Relaxed structures: TiNb2Si3Ge3

In TiNb2Si3Ge3, every Ti atom was replaced by Zr, Mo, Hf or Ta. Each began in the structure of TiNb2Si3Ge3, and the atoms and the lattice relaxed within its symmetry.

TiNb2Si3Ge3 (C2), relaxed in SOGGA11 (VASP):
{"group": "C2", "cell": {"a": 4.941, "b": 8.562, "c": 6.744, "beta": 90.19}, "sites": [["Ge", "2a", 0, 0.3418, 0], ["Ge", "4c", 0.2476, 0.5824, 0.6672], ["Nb", "4c", 0.2456, 0.7512, 0.3322], ["Si", "2a", 0, 0.6588, 0], ["Si", "4c", 0.2465, 0.4177, 0.3348], ["Ti", "2a", 0, 0.9969, 0]]}

ZrNb2Si3Ge3 (C2), relaxed in PBEsol (our DFT code):
{"group": "C2", "cell": {"a": 4.926, "b": 8.479, "c": 6.753, "beta": 90.01}, "sites": [["Ge", "2a", 0, 0.659, 0], ["Ge", "4c", 0.2445, 0.4168, 0.3369], ["Nb", "4c", 0.2468, 0.2492, 0.6678], ["Si", "2a", 0, 0.3408, 0], ["Si", "4c", 0.2431, 0.5833, 0.6615], ["Zr", "2a", 0, 0.0015, 0]]}

ZrNb2Si3Ge3 (C2), relaxed in SOGGA11 (VASP):
{"group": "C2", "cell": {"a": 5.039, "b": 8.659, "c": 6.816, "beta": 90.05}, "sites": [["Ge", "2a", 0, 0.3417, 0], ["Ge", "4c", 0.2439, 0.5839, 0.6621], ["Nb", "4c", 0.2458, 0.7514, 0.3319], ["Si", "2a", 0, 0.6579, 0], ["Si", "4c", 0.2444, 0.416, 0.3398], ["Zr", "2a", 0, 0.9977, 0]]}

ZrNb2Si3Ge3 (C2), relaxed in r2SCAN+SOC (our DFT code):
{"group": "C2", "cell": {"a": 4.967, "b": 8.538, "c": 6.775, "beta": 90.01}, "sites": [["Ge", "2a", 0, 0.6575, 0], ["Ge", "4c", 0.2433, 0.4169, 0.3372], ["Nb", "4c", 0.2466, 0.2492, 0.6679], ["Si", "2a", 0, 0.3423, 0], ["Si", "4c", 0.2418, 0.5831, 0.6609], ["Zr", "2a", 0, 0.0017, 0]]}

ZrNb2Si3Ge3 (C2), relaxed in HSE06 (our DFT code):
{"group": "C2", "cell": {"a": 4.948, "b": 8.508, "c": 6.751, "beta": 90.0}, "sites": [["Ge", "2a", 0, 0.3422, 0], ["Ge", "4c", 0.2439, 0.5833, 0.6628], ["Nb", "4c", 0.2462, 0.751, 0.3322], ["Si", "2a", 0, 0.6577, 0], ["Si", "4c", 0.2425, 0.4168, 0.3391], ["Zr", "2a", 0, 0.9979, 0]]}

MoNb2Si3Ge3 (C2), relaxed in PBEsol (our DFT code):
{"group": "C2", "cell": {"a": 4.792, "b": 8.367, "c": 6.622, "beta": 90.01}, "sites": [["Ge", "2a", 0, 0.664, 0], ["Ge", "4c", 0.2442, 0.4202, 0.3312], ["Mo", "2a", 0, 0.002, 0], ["Nb", "4c", 0.2477, 0.249, 0.6651], ["Si", "2a", 0, 0.3364, 0], ["Si", "4c", 0.2452, 0.5796, 0.6699]]}

MoNb2Si3Ge3 (C2), relaxed in SOGGA11 (VASP):
{"group": "C2", "cell": {"a": 4.881, "b": 8.54, "c": 6.669, "beta": 90.05}, "sites": [["Ge", "2a", 0, 0.6644, 0], ["Ge", "4c", 0.2441, 0.4208, 0.3314], ["Mo", "2a", 0, 0.0021, 0], ["Nb", "4c", 0.2475, 0.249, 0.6645], ["Si", "2a", 0, 0.3351, 0], ["Si", "4c", 0.2458, 0.5794, 0.6702]]}

MoNb2Si3Ge3 (C2), relaxed in r2SCAN+SOC (our DFT code):
{"group": "C2", "cell": {"a": 4.815, "b": 8.424, "c": 6.637, "beta": 90.01}, "sites": [["Ge", "2a", 0, 0.6635, 0], ["Ge", "4c", 0.2433, 0.4208, 0.3313], ["Mo", "2a", 0, 0.0019, 0], ["Nb", "4c", 0.2477, 0.249, 0.6649], ["Si", "2a", 0, 0.3371, 0], ["Si", "4c", 0.2443, 0.5789, 0.6699]]}

MoNb2Si3Ge3 (C2), relaxed in HSE06 (our DFT code):
{"group": "C2", "cell": {"a": 4.797, "b": 8.398, "c": 6.608, "beta": 90.01}, "sites": [["Ge", "2a", 0, 0.6636, 0], ["Ge", "4c", 0.2435, 0.4211, 0.3313], ["Mo", "2a", 0, 0.0018, 0], ["Nb", "4c", 0.248, 0.2491, 0.6644], ["Si", "2a", 0, 0.3367, 0], ["Si", "4c", 0.2444, 0.5787, 0.6697]]}

HfNb2Si3Ge3 (C2), relaxed in PBEsol (our DFT code):
{"group": "C2", "cell": {"a": 4.907, "b": 8.459, "c": 6.734, "beta": 90.0}, "sites": [["Ge", "2a", 0, 0.6591, 0], ["Ge", "4c", 0.2446, 0.4168, 0.3362], ["Hf", "2a", 0, 0.0018, 0], ["Nb", "4c", 0.2467, 0.2492, 0.6683], ["Si", "2a", 0, 0.3409, 0], ["Si", "4c", 0.2434, 0.5831, 0.6623]]}

HfNb2Si3Ge3 (C2), relaxed in SOGGA11 (VASP):
{"group": "C2", "cell": {"a": 5.033, "b": 8.651, "c": 6.808, "beta": 90.07}, "sites": [["Ge", "2a", 0, 0.3418, 0], ["Ge", "4c", 0.2438, 0.5844, 0.662], ["Hf", "2a", 0, 0.9974, 0], ["Nb", "4c", 0.2457, 0.7515, 0.3308], ["Si", "2a", 0, 0.6577, 0], ["Si", "4c", 0.244, 0.4157, 0.34]]}

HfNb2Si3Ge3 (C2), relaxed in r2SCAN+SOC (our DFT code):
{"group": "C2", "cell": {"a": 4.942, "b": 8.513, "c": 6.752, "beta": 90.01}, "sites": [["Ge", "2a", 0, 0.3423, 0], ["Ge", "4c", 0.2436, 0.5831, 0.6637], ["Hf", "2a", 0, 0.998, 0], ["Nb", "4c", 0.2466, 0.7508, 0.3316], ["Si", "2a", 0, 0.6577, 0], ["Si", "4c", 0.2424, 0.417, 0.338]]}

HfNb2Si3Ge3 (C2), relaxed in HSE06 (our DFT code):
{"group": "C2", "cell": {"a": 4.932, "b": 8.494, "c": 6.736, "beta": 90.02}, "sites": [["Ge", "2a", 0, 0.3421, 0], ["Ge", "4c", 0.2439, 0.5835, 0.6632], ["Hf", "2a", 0, 0.9976, 0], ["Nb", "4c", 0.2461, 0.7511, 0.3317], ["Si", "2a", 0, 0.6575, 0], ["Si", "4c", 0.2426, 0.4168, 0.3386]]}

TaNb2Si3Ge3 (C2), relaxed in PBEsol (our DFT code):
{"group": "C2", "cell": {"a": 4.854, "b": 8.405, "c": 6.658, "beta": 90.0}, "sites": [["Ge", "2a", 0, 0.662, 0], ["Ge", "4c", 0.2428, 0.4184, 0.3337], ["Nb", "4c", 0.2471, 0.249, 0.6678], ["Si", "2a", 0, 0.3389, 0], ["Si", "4c", 0.2418, 0.5811, 0.6663], ["Ta", "2a", 0, 0.002, 0]]}

TaNb2Si3Ge3 (C2), relaxed in SOGGA11 (VASP):
{"group": "C2", "cell": {"a": 4.961, "b": 8.586, "c": 6.719, "beta": 90.01}, "sites": [["Ge", "2a", 0, 0.3385, 0], ["Ge", "4c", 0.2422, 0.5818, 0.6651], ["Nb", "4c", 0.2466, 0.7513, 0.3316], ["Si", "2a", 0, 0.6614, 0], ["Si", "4c", 0.2421, 0.4181, 0.3343], ["Ta", "2a", 0, 0.9978, 0]]}

TaNb2Si3Ge3 (C2), relaxed in r2SCAN+SOC (our DFT code):
{"group": "C2", "cell": {"a": 4.882, "b": 8.456, "c": 6.67, "beta": 90.0}, "sites": [["Ge", "2a", 0, 0.6612, 0], ["Ge", "4c", 0.2418, 0.4188, 0.3335], ["Nb", "4c", 0.247, 0.249, 0.6679], ["Si", "2a", 0, 0.3398, 0], ["Si", "4c", 0.2408, 0.5807, 0.6665], ["Ta", "2a", 0, 0.0021, 0]]}

TaNb2Si3Ge3 (C2), relaxed in HSE06 (our DFT code):
{"group": "C2", "cell": {"a": 4.87, "b": 8.432, "c": 6.651, "beta": 90.0}, "sites": [["Ge", "2a", 0, 0.3386, 0], ["Ge", "4c", 0.2419, 0.5814, 0.6662], ["Nb", "4c", 0.2468, 0.7511, 0.3321], ["Si", "2a", 0, 0.6602, 0], ["Si", "4c", 0.2404, 0.4192, 0.3338], ["Ta", "2a", 0, 0.9977, 0]]}
